Relaxed structures: SrAg4PSb

Biaxial strain was applied to SrAg4PSb in the (0001) plane. Positive strain is tensile. Indices refer to the conventional cell of the ordered crystal (R3m). The atoms and the rest of the lattice relaxed, so that the only stress is the imposed one.

SrAg4PSb (R3m), -1% biaxial strain in the (0001) plane, relaxed in PBEsol (VASP):
{"group": "R3m", "cell": {"a": 4.504, "c": 24.596}, "sites": [["Ag", "3a", 0, 0, 0.1431], ["Ag", "3a", 0, 0, 0.4301], ["Ag", "3a", 0, 0, 0.5634], ["Ag", "3a", 0, 0, 0.851], ["P", "3a", 0, 0, 0.7469], ["Sb", "3a", 0, 0, 0.2579], ["Sr", "3a", 0, 0, 0.0076]]}

SrAg4PSb (R3m), -2% biaxial strain in the (0001) plane, relaxed in PBEsol (VASP):
{"group": "R3m", "cell": {"a": 4.458, "c": 24.821}, "sites": [["Ag", "3a", 0, 0, 0.1492], ["Ag", "3a", 0, 0, 0.4371], ["Ag", "3a", 0, 0, 0.5703], ["Ag", "3a", 0, 0, 0.8566], ["P", "3a", 0, 0, 0.253], ["Sb", "3a", 0, 0, 0.7418], ["Sr", "3a", 0, 0, 0.9921]]}

SrAg4PSb (R3m), -3% biaxial strain in the (0001) plane, relaxed in PBEsol (VASP):
{"group": "R3m", "cell": {"a": 4.413, "c": 25.075}, "sites": [["Ag", "3a", 0, 0, 0.1495], ["Ag", "3a", 0, 0, 0.4376], ["Ag", "3a", 0, 0, 0.5707], ["Ag", "3a", 0, 0, 0.8563], ["P", "3a", 0, 0, 0.2529], ["Sb", "3a", 0, 0, 0.7414], ["Sr", "3a", 0, 0, 0.9917]]}

SrAg4PSb (R3m), -3% biaxial strain in the (0001) plane, other dimensions held, relaxed in PBEsol (VASP):
{"group": "R3m", "cell": {"a": 4.413, "c": 24.391}, "sites": [["Ag", "3a", 0, 0, 0.1488], ["Ag", "3a", 0, 0, 0.4367], ["Ag", "3a", 0, 0, 0.571], ["Ag", "3a", 0, 0, 0.8567], ["P", "3a", 0, 0, 0.254], ["Sb", "3a", 0, 0, 0.7404], ["Sr", "3a", 0, 0, 0.9924]]}
